Relaxed structures: Li3NbO4

In Li3NbO4, one Li atom in 12 was replaced by Si or Ag. All runs used one cell of 32 atoms, in which the atoms and the lattice relaxed.

Si substituting for Li in Li3NbO4 (I-43m), 1 in 12, spin-polarized, relaxed in HSE06:
32
Lattice="-4.2026 4.0863 4.0863 4.2547 -4.143 4.1954 4.2547 4.1954 -4.143" pbc="T T T"
Nb 3.075 3.014 -2.947
O 3.185 3.144 -1.116
Li 1.027 3.211 -0.965
O 5.428 1.134 -0.589
Li 1.083 4.969 0.718
Li 3.093 3.148 0.898
O -0.896 0.967 0.967
Nb 1.172 0.993 0.993
O 3.354 1.048 1.048
O 1.118 3.023 0.982
Li -0.876 3.144 1.047
O 5.428 -0.589 1.134
O 5.278 2.892 1.148
O 3.132 5.173 1.114
O 0.93 7.114 1.087
Si 5.028 1.166 1.166
O 5.278 1.148 2.892
Nb 3.075 -2.947 3.014
O 1.118 0.982 3.023
Li 1.002 2.965 2.965
O 3.185 -1.116 3.144
Li 3.093 0.898 3.148
Li -0.876 1.047 3.144
O -1.089 3.096 3.096
Li -0.753 5.094 3.071
Li 1.027 -0.965 3.211
Nb -2.967 3.162 3.162
O 3.351 3.259 3.259
Li 1.083 0.718 4.969
Li -0.753 3.071 5.094
O 3.132 1.114 5.173
O 0.93 1.087 7.114

Si substituting for Li in Li3NbO4 (I-43m), 1 in 12, spin-polarized, relaxed in PBEsol:
32
Lattice="-4.1501 4.1141 4.1141 4.1741 -4.1748 4.199 4.1741 4.199 -4.1748" pbc="T T T"
Nb 3.057 3.03 -2.982
O 3.129 3.159 -1.127
Li 1.03 3.222 -0.985
O 5.292 1.1 -0.644
Li 1.036 4.997 0.786
Li 3.054 3.164 0.886
O -0.928 1.001 1.001
Nb 1.12 1.022 1.022
O 3.231 1.027 1.027
O 1.081 3.015 1.006
Li -0.925 3.192 1.036
O 5.292 -0.644 1.1
Si 4.939 1.115 1.115
O 5.168 2.868 1.117
O 3.094 5.174 1.09
O 0.982 7.142 1.074
O 5.168 1.117 2.868
Nb 3.057 -2.982 3.03
O 1.081 1.006 3.015
Li 0.967 3.02 3.02
Li -0.851 5.146 3.04
Nb -2.958 3.149 3.149
O -1.084 3.118 3.118
O 3.129 -1.127 3.159
Li 1.03 -0.985 3.222
Li 3.054 0.886 3.164
Li -0.925 1.036 3.192
O 3.242 3.231 3.231
Li 1.036 0.786 4.997
Li -0.851 3.04 5.146
O 3.094 1.09 5.174
O 0.982 1.074 7.142

Si substituting for Li in Li3NbO4 (I-43m), 1 in 12, spin-polarized, relaxed in r2SCAN:
32
Lattice="-4.2056 4.0952 4.0952 4.2467 -4.1561 4.1972 4.2467 4.1972 -4.1561" pbc="T T T"
Nb 3.074 3.01 -2.961
O 3.179 3.146 -1.116
Li 1.03 3.217 -0.978
O 5.406 1.126 -0.602
Li 1.067 4.979 0.726
Li 3.094 3.152 0.893
O -0.898 0.98 0.98
Nb 1.162 1.003 1.003
O 3.335 1.048 1.048
O 1.114 3.025 0.982
Li -0.9 3.156 1.047
O 5.406 -0.602 1.126
O 5.267 2.889 1.136
O 3.126 5.172 1.09
O 0.941 7.098 1.092
Si 5.014 1.159 1.159
O 5.267 1.136 2.889
Nb 3.074 -2.961 3.01
O 1.114 0.982 3.025
Li 0.989 2.985 2.985
O 3.179 -1.116 3.146
O -1.079 3.102 3.102
Li -0.778 5.103 3.065
Li 1.03 -0.978 3.217
Li 3.094 0.893 3.152
Li -0.9 1.047 3.156
Nb -2.973 3.176 3.176
O 3.322 3.242 3.242
Li 1.067 0.726 4.979
Li -0.778 3.065 5.103
O 3.126 1.09 5.172
O 0.941 1.092 7.098

Ag substituting for Li in Li3NbO4 (I-43m), 1 in 12, relaxed in HSE06:
32
Lattice="-4.4709 4.2376 4.2376 4.4454 -4.2014 4.1767 4.4454 4.1767 -4.2014" pbc="T T T"
O 3.406 3.099 -1.173
Li 3.135 1.048 -0.994
Li 1.084 3.271 -1.013
O 1.027 0.973 -0.931
O 1.204 5.39 -0.862
Li 3.341 5.2 -0.822
O -0.902 0.912 0.912
Li 3.348 3.168 0.929
Li 3.135 -0.994 1.048
O 1.027 -0.931 0.973
Ag 5.212 0.962 0.962
O -0.983 5.357 1.041
O 2.987 1.081 1.081
O 0.995 3.064 1.056
Li 1.021 5.054 1.088
Nb 1.124 1.219 1.219
Nb -1.162 7.194 1.194
O 1.442 5.175 3.017
O 3.406 -1.173 3.099
O 0.995 1.056 3.064
Nb -3.183 3.067 3.067
Li 3.348 0.929 3.168
Li 0.805 3.221 3.221
O 3.608 3.232 3.232
Li 1.084 -1.013 3.271
O -1.318 3.263 3.263
Li 1.021 1.088 5.054
Li 3.341 -0.822 5.2
O 1.442 3.017 5.175
O 1.204 -0.862 5.39
O -0.983 1.041 5.357
Nb -1.162 1.194 7.194

Ag substituting for Li in Li3NbO4 (I-43m), 1 in 12, relaxed in PBEsol:
32
Lattice="-4.3279 4.2567 4.2567 4.3113 -4.2259 4.2094 4.3113 4.2094 -4.2259" pbc="T T T"
O 3.259 3.156 -1.181
Li 1.063 3.283 -0.996
O 0.963 0.958 -0.944
Li 3.24 5.251 -0.846
O 1.109 5.426 -0.827
O -0.912 0.929 0.929
Li 3.233 3.208 0.923
O 0.963 -0.944 0.958
O 2.971 1.023 1.023
O 1.017 3.074 1.049
Ag 5.196 1.07 1.07
Li 1.024 5.106 1.084
O -1.012 5.39 1.064
Nb 1.118 1.207 1.207
Nb -1.177 7.243 1.199
O 1.259 5.224 3.046
O 1.017 1.049 3.074
Nb -3.106 3.092 3.092
O 3.259 -1.181 3.156
Li 3.233 0.923 3.208
O -1.23 3.231 3.231
Li 0.877 3.208 3.208
Li -1.033 5.273 3.22
Li 1.063 -0.996 3.283
O 3.385 3.263 3.263
Li 1.024 1.084 5.106
O 1.259 3.046 5.224
Li 3.24 -0.846 5.251
Li -1.033 3.22 5.273
O 1.109 -0.827 5.426
O -1.012 1.064 5.39
Nb -1.177 1.199 7.243

Ag substituting for Li in Li3NbO4 (I-43m), 1 in 12, relaxed in r2SCAN:
32
Lattice="-4.3651 4.2702 4.2702 4.3435 -4.2323 4.2109 4.3435 4.2109 -4.2323" pbc="T T T"
O 3.291 3.146 -1.182
Li 3.256 1.026 -1.024
Li 1.07 3.288 -0.994
O 0.983 0.967 -0.941
Li 3.265 5.247 -0.833
O 1.134 5.44 -0.837
O -0.918 0.927 0.927
Li 3.262 3.209 0.928
Li 3.256 -1.024 1.026
O 0.983 -0.941 0.967
O 2.974 1.047 1.047
Ag 5.211 1.038 1.038
O 1.009 3.084 1.055
Li 1.018 5.104 1.085
O -1.007 5.398 1.065
Nb 1.117 1.218 1.218
Nb -1.18 7.249 1.208
O 1.296 5.231 3.04
O 3.291 -1.182 3.146
O 1.009 1.055 3.084
Nb -3.121 3.103 3.103
Li 3.262 0.928 3.209
Li 0.844 3.227 3.227
Li 1.07 -0.994 3.288
O -1.244 3.258 3.258
O 3.436 3.267 3.267
Li 1.018 1.085 5.104
Li 3.265 -0.833 5.247
O 1.296 3.04 5.231
O 1.134 -0.837 5.44
O -1.007 1.065 5.398
Nb -1.18 1.208 7.249
